Relaxed structures: LaYO3

In LaYO3, one O atom in 18 was replaced by N, Cl or As. All runs used one cell of 30 atoms, in which the atoms and the lattice relaxed.

LaYO3 (P-6m2), relaxed in HISS:
{"group": "P-6m2", "cell": {"a": 6.137, "c": 3.135}, "sites": [["La", "1d", "1/3", "2/3", 0.5], ["O", "3j", 0.159, 0.318, 0], ["Y", "1b", 0, 0, 0.5]]}

N substituting for O in LaYO3 (P-6m2), 1 in 18, spin-polarized, relaxed in r2SCAN:
{"group": "C2", "cell": {"a": 14.075, "b": 10.664, "c": 8.844, "beta": 109.5}, "sites": [["La", "4c", 0.0836, 0.5001, 0.4172], ["La", "4c", 0.0846, 0.0051, 0.9151], ["La", "4c", 0.2498, 0.9989, 0.749], ["N", "2a", 0, 0.8262, 0], ["O", "2b", 0, 0.326, 0.5], ["O", "4c", 0.0796, 0.0885, 0.6572], ["O", "4c", 0.0797, 0.5874, 0.1594], ["O", "4c", 0.087, 0.0876, 0.1746], ["O", "4c", 0.0876, 0.5859, 0.6727], ["O", "4c", 0.1665, 0.3256, 0.3345], ["O", "4c", 0.1679, 0.8251, 0.8302], ["O", "4c", 0.2458, 0.5867, 0.991], ["O", "4c", 0.2458, 0.0868, 0.4924], ["Y", "4c", 0.0835, 0.1668, 0.4175], ["Y", "4c", 0.0845, 0.663, 0.915], ["Y", "4c", 0.25, 0.6664, 0.7485]]}

N substituting for O in LaYO3 (P-6m2), 1 in 18, spin-polarized, relaxed in PBEsol:
{"group": "C2", "cell": {"a": 13.974, "b": 10.571, "c": 8.784, "beta": 109.48}, "sites": [["La", "4c", 0.0836, 0.1669, 0.9172], ["La", "4c", 0.0846, 0.671, 0.4151], ["La", "4c", 0.2497, 0.6661, 0.2492], ["N", "2b", 0, 0.4929, 0.5], ["O", "2a", 0, 0.9929, 0], ["O", "4c", 0.0797, 0.7549, 0.1571], ["O", "4c", 0.0798, 0.2548, 0.6596], ["O", "4c", 0.0869, 0.7535, 0.6744], ["O", "4c", 0.0874, 0.2525, 0.1723], ["O", "4c", 0.1663, 0.9925, 0.8336], ["O", "4c", 0.1678, 0.4919, 0.3302], ["O", "4c", 0.2458, 0.2533, 0.4911], ["O", "4c", 0.2459, 0.7534, 0.9926], ["Y", "4c", 0.0834, 0.8333, 0.9172], ["Y", "4c", 0.0844, 0.3302, 0.415], ["Y", "4c", 0.25, 0.3328, 0.2488]]}

N substituting for O in LaYO3 (P-6m2), 1 in 18, spin-polarized, relaxed in r2SCAN+D3(BJ):
{"group": "C2", "cell": {"a": 14.052, "b": 10.63, "c": 8.827, "beta": 109.57}, "sites": [["La", "4c", 0.0836, 0.1668, 0.9172], ["La", "4c", 0.0846, 0.6717, 0.415], ["La", "4c", 0.2498, 0.6657, 0.2491], ["N", "2b", 0, 0.4929, 0.5], ["O", "2a", 0, 0.9927, 0], ["O", "4c", 0.0796, 0.7551, 0.1571], ["O", "4c", 0.0797, 0.2542, 0.6594], ["O", "4c", 0.087, 0.7541, 0.6747], ["O", "4c", 0.0876, 0.2525, 0.1727], ["O", "4c", 0.1665, 0.9922, 0.8343], ["O", "4c", 0.1678, 0.4918, 0.3303], ["O", "4c", 0.2457, 0.2534, 0.491], ["O", "4c", 0.2458, 0.7535, 0.9924], ["Y", "4c", 0.0835, 0.8335, 0.9174], ["Y", "4c", 0.0845, 0.3297, 0.4149], ["Y", "4c", 0.25, 0.333, 0.2486]]}

N substituting for O in LaYO3 (P-6m2), 1 in 18, spin-polarized, relaxed in HSE06:
{"group": "C2", "cell": {"a": 14.026, "b": 10.641, "c": 8.814, "beta": 109.5}, "sites": [["La", "4c", 0.0836, 0.1666, 0.9173], ["La", "4c", 0.0847, 0.672, 0.415], ["La", "4c", 0.2499, 0.6654, 0.2489], ["N", "2b", 0, 0.493, 0.5], ["O", "2a", 0, 0.9929, 0], ["O", "4c", 0.0797, 0.7551, 0.1575], ["O", "4c", 0.0798, 0.2535, 0.6597], ["O", "4c", 0.0868, 0.7545, 0.6742], ["O", "4c", 0.0875, 0.2524, 0.1726], ["O", "4c", 0.1667, 0.9925, 0.8349], ["O", "4c", 0.168, 0.4921, 0.3302], ["O", "4c", 0.2459, 0.2534, 0.4914], ["O", "4c", 0.246, 0.7533, 0.9925], ["Y", "4c", 0.0836, 0.8336, 0.9176], ["Y", "4c", 0.0846, 0.3295, 0.415], ["Y", "4c", 0.25, 0.3333, 0.2485]]}

N substituting for O in LaYO3 (P-6m2), 1 in 18, spin-polarized, relaxed in HISS:
{"group": "C2", "cell": {"a": 14.013, "b": 10.642, "c": 8.805, "beta": 109.49}, "sites": [["La", "4c", 0.0836, 0.4999, 0.4172], ["La", "4c", 0.0847, 0.0053, 0.915], ["La", "4c", 0.2499, 0.9987, 0.7489], ["N", "2a", 0, 0.8263, 0], ["O", "2b", 0, 0.3261, 0.5], ["O", "4c", 0.0797, 0.0885, 0.6575], ["O", "4c", 0.0797, 0.5866, 0.1595], ["O", "4c", 0.0869, 0.0882, 0.1743], ["O", "4c", 0.0875, 0.5858, 0.6728], ["O", "4c", 0.1668, 0.3257, 0.3351], ["O", "4c", 0.1679, 0.8253, 0.8303], ["O", "4c", 0.2458, 0.5868, 0.9913], ["O", "4c", 0.2459, 0.0867, 0.4924], ["Y", "4c", 0.0836, 0.167, 0.4176], ["Y", "4c", 0.0846, 0.6627, 0.915], ["Y", "4c", 0.25, 0.6667, 0.7485]]}

Cl substituting for O in LaYO3 (P-6m2), 1 in 18, relaxed in r2SCAN:
{"group": "C2", "cell": {"a": 14.112, "b": 10.933, "c": 8.843, "beta": 109.87}, "sites": [["Cl", "2a", 0, 0.8281, 0], ["La", "4c", 0.0851, 0.4957, 0.4192], ["La", "4c", 0.0865, 0.0296, 0.91], ["La", "4c", 0.2483, 0.9892, 0.7447], ["O", "2b", 0, 0.3263, 0.5], ["O", "4c", 0.0794, 0.5773, 0.1565], ["O", "4c", 0.0795, 0.0951, 0.6584], ["O", "4c", 0.0855, 0.1015, 0.1717], ["O", "4c", 0.0889, 0.5796, 0.6733], ["O", "4c", 0.1658, 0.8214, 0.8256], ["O", "4c", 0.1719, 0.3247, 0.3453], ["O", "4c", 0.2449, 0.0851, 0.4933], ["O", "4c", 0.2465, 0.586, 0.989], ["Y", "4c", 0.0863, 0.1724, 0.4234], ["Y", "4c", 0.0888, 0.6459, 0.9096], ["Y", "4c", 0.2486, 0.6692, 0.7411]]}

Cl substituting for O in LaYO3 (P-6m2), 1 in 18, relaxed in PBEsol:
{"group": "C2", "cell": {"a": 13.999, "b": 10.848, "c": 8.778, "beta": 109.86}, "sites": [["Cl", "2a", 0, 0.8279, 0], ["La", "4c", 0.0851, 0.4957, 0.4192], ["La", "4c", 0.0865, 0.0281, 0.9101], ["La", "4c", 0.2483, 0.9902, 0.745], ["O", "2b", 0, 0.3265, 0.5], ["O", "4c", 0.0796, 0.5775, 0.1566], ["O", "4c", 0.0796, 0.095, 0.6584], ["O", "4c", 0.0854, 0.1006, 0.1713], ["O", "4c", 0.0887, 0.5796, 0.6729], ["O", "4c", 0.1653, 0.822, 0.8262], ["O", "4c", 0.1718, 0.325, 0.3444], ["O", "4c", 0.2451, 0.0852, 0.4934], ["O", "4c", 0.2465, 0.5861, 0.9891], ["Y", "4c", 0.0861, 0.1722, 0.4228], ["Y", "4c", 0.0885, 0.6464, 0.9094], ["Y", "4c", 0.2487, 0.6692, 0.7416]]}

Cl substituting for O in LaYO3 (P-6m2), 1 in 18, relaxed in r2SCAN+D3(BJ):
{"group": "C2", "cell": {"a": 14.087, "b": 10.896, "c": 8.825, "beta": 109.96}, "sites": [["Cl", "2a", 0, 0.828, 0], ["La", "4c", 0.0851, 0.4957, 0.4192], ["La", "4c", 0.0866, 0.029, 0.91], ["La", "4c", 0.2483, 0.9896, 0.7448], ["O", "2b", 0, 0.3263, 0.5], ["O", "4c", 0.0794, 0.5775, 0.1565], ["O", "4c", 0.0795, 0.0951, 0.6582], ["O", "4c", 0.0855, 0.1012, 0.1717], ["O", "4c", 0.0889, 0.5797, 0.6731], ["O", "4c", 0.1654, 0.8216, 0.826], ["O", "4c", 0.172, 0.3247, 0.3451], ["O", "4c", 0.2449, 0.0851, 0.4932], ["O", "4c", 0.2465, 0.5861, 0.9889], ["Y", "4c", 0.0863, 0.1723, 0.4232], ["Y", "4c", 0.0887, 0.6461, 0.9095], ["Y", "4c", 0.2486, 0.6692, 0.7413]]}

Cl substituting for O in LaYO3 (P-6m2), 1 in 18, relaxed in HSE06:
{"group": "C2", "cell": {"a": 14.058, "b": 10.907, "c": 8.816, "beta": 109.78}, "sites": [["Cl", "2a", 0, 0.8281, 0], ["La", "4c", 0.0851, 0.4956, 0.4198], ["La", "4c", 0.0866, 0.0293, 0.9098], ["La", "4c", 0.2486, 0.9896, 0.744], ["O", "2b", 0, 0.3262, 0.5], ["O", "4c", 0.0794, 0.5773, 0.1565], ["O", "4c", 0.0797, 0.095, 0.6587], ["O", "4c", 0.0852, 0.1013, 0.171], ["O", "4c", 0.0889, 0.5796, 0.6737], ["O", "4c", 0.166, 0.8219, 0.8253], ["O", "4c", 0.1718, 0.3248, 0.3453], ["O", "4c", 0.245, 0.0851, 0.493], ["O", "4c", 0.2467, 0.5862, 0.9897], ["Y", "4c", 0.0863, 0.1725, 0.4234], ["Y", "4c", 0.0888, 0.6453, 0.9096], ["Y", "4c", 0.2487, 0.6696, 0.7411]]}

As substituting for O in LaYO3 (P-6m2), 1 in 18, spin-polarized, relaxed in r2SCAN:
{"group": "C2", "cell": {"a": 14.179, "b": 11.109, "c": 8.916, "beta": 109.67}, "sites": [["As", "2a", 0, 0.8334, 0], ["La", "4c", 0.0856, 0.0472, 0.9122], ["La", "4c", 0.0868, 0.4937, 0.4212], ["La", "4c", 0.245, 0.9826, 0.7427], ["O", "2b", 0, 0.327, 0.5], ["O", "4c", 0.0783, 0.0973, 0.6564], ["O", "4c", 0.0787, 0.563, 0.1554], ["O", "4c", 0.0853, 0.1172, 0.1721], ["O", "4c", 0.0872, 0.5772, 0.671], ["O", "4c", 0.1746, 0.3254, 0.3597], ["O", "4c", 0.1758, 0.8191, 0.8115], ["O", "4c", 0.2446, 0.0838, 0.4941], ["O", "4c", 0.2454, 0.5845, 0.9865], ["Y", "4c", 0.0865, 0.6356, 0.912], ["Y", "4c", 0.0886, 0.1749, 0.4281], ["Y", "4c", 0.2464, 0.6685, 0.7363]]}

As substituting for O in LaYO3 (P-6m2), 1 in 18, spin-polarized, relaxed in PBEsol:
{"group": "C2", "cell": {"a": 14.071, "b": 11.005, "c": 8.852, "beta": 109.62}, "sites": [["As", "2a", 0, 0.8332, 0], ["La", "4c", 0.0857, 0.0456, 0.9121], ["La", "4c", 0.0868, 0.4939, 0.421], ["La", "4c", 0.2451, 0.9837, 0.7433], ["O", "2b", 0, 0.3273, 0.5], ["O", "4c", 0.0783, 0.0971, 0.6561], ["O", "4c", 0.079, 0.564, 0.1555], ["O", "4c", 0.0851, 0.1155, 0.1715], ["O", "4c", 0.087, 0.5772, 0.6701], ["O", "4c", 0.1744, 0.3255, 0.3575], ["O", "4c", 0.1746, 0.8196, 0.8126], ["O", "4c", 0.2447, 0.0838, 0.4945], ["O", "4c", 0.2453, 0.5844, 0.9862], ["Y", "4c", 0.0863, 0.6364, 0.9114], ["Y", "4c", 0.0882, 0.1745, 0.4272], ["Y", "4c", 0.2463, 0.6686, 0.737]]}

As substituting for O in LaYO3 (P-6m2), 1 in 18, spin-polarized, relaxed in r2SCAN+D3(BJ):
{"group": "C2", "cell": {"a": 14.156, "b": 11.063, "c": 8.896, "beta": 109.73}, "sites": [["As", "2a", 0, 0.8337, 0], ["La", "4c", 0.0857, 0.0468, 0.9121], ["La", "4c", 0.0867, 0.4938, 0.4208], ["La", "4c", 0.245, 0.9828, 0.7432], ["O", "2b", 0, 0.3269, 0.5], ["O", "4c", 0.0784, 0.097, 0.6562], ["O", "4c", 0.0788, 0.5635, 0.1553], ["O", "4c", 0.0854, 0.1171, 0.1721], ["O", "4c", 0.0872, 0.5773, 0.6707], ["O", "4c", 0.175, 0.3254, 0.3595], ["O", "4c", 0.1751, 0.8189, 0.8126], ["O", "4c", 0.2446, 0.0836, 0.4943], ["O", "4c", 0.2452, 0.5842, 0.9863], ["Y", "4c", 0.0866, 0.6364, 0.9118], ["Y", "4c", 0.0886, 0.1746, 0.428], ["Y", "4c", 0.2463, 0.6683, 0.7363]]}

As substituting for O in LaYO3 (P-6m2), 1 in 18, spin-polarized, relaxed in HSE06:
{"group": "C2", "cell": {"a": 14.138, "b": 11.107, "c": 8.89, "beta": 109.71}, "sites": [["As", "2a", 0, 0.8326, 0], ["La", "4c", 0.0855, 0.0473, 0.9123], ["La", "4c", 0.0871, 0.4933, 0.4222], ["La", "4c", 0.245, 0.9828, 0.7416], ["O", "2b", 0, 0.3272, 0.5], ["O", "4c", 0.0787, 0.0977, 0.657], ["O", "4c", 0.0787, 0.5618, 0.1559], ["O", "4c", 0.0851, 0.1177, 0.1715], ["O", "4c", 0.0872, 0.5767, 0.6715], ["O", "4c", 0.1743, 0.3259, 0.361], ["O", "4c", 0.1768, 0.8201, 0.8099], ["O", "4c", 0.2447, 0.0839, 0.4936], ["O", "4c", 0.2456, 0.5847, 0.9878], ["Y", "4c", 0.0863, 0.6335, 0.9125], ["Y", "4c", 0.0887, 0.1754, 0.4283], ["Y", "4c", 0.2464, 0.6694, 0.7363]]}

As substituting for O in LaYO3 (P-6m2), 1 in 18, spin-polarized, relaxed in HISS:
{"group": "C2", "cell": {"a": 14.125, "b": 11.089, "c": 8.878, "beta": 109.71}, "sites": [["As", "2a", 0, 0.8326, 0], ["La", "4c", 0.0856, 0.0461, 0.9122], ["La", "4c", 0.087, 0.4934, 0.4219], ["La", "4c", 0.2452, 0.9832, 0.7422], ["O", "2b", 0, 0.327, 0.5], ["O", "4c", 0.0788, 0.0974, 0.6568], ["O", "4c", 0.0788, 0.5626, 0.156], ["O", "4c", 0.0853, 0.1171, 0.1718], ["O", "4c", 0.0874, 0.577, 0.6715], ["O", "4c", 0.1743, 0.3256, 0.36], ["O", "4c", 0.1762, 0.82, 0.8111], ["O", "4c", 0.2447, 0.0838, 0.4934], ["O", "4c", 0.2455, 0.5848, 0.9877], ["Y", "4c", 0.0865, 0.6346, 0.9122], ["Y", "4c", 0.0885, 0.1751, 0.428], ["Y", "4c", 0.2466, 0.6695, 0.7365]]}
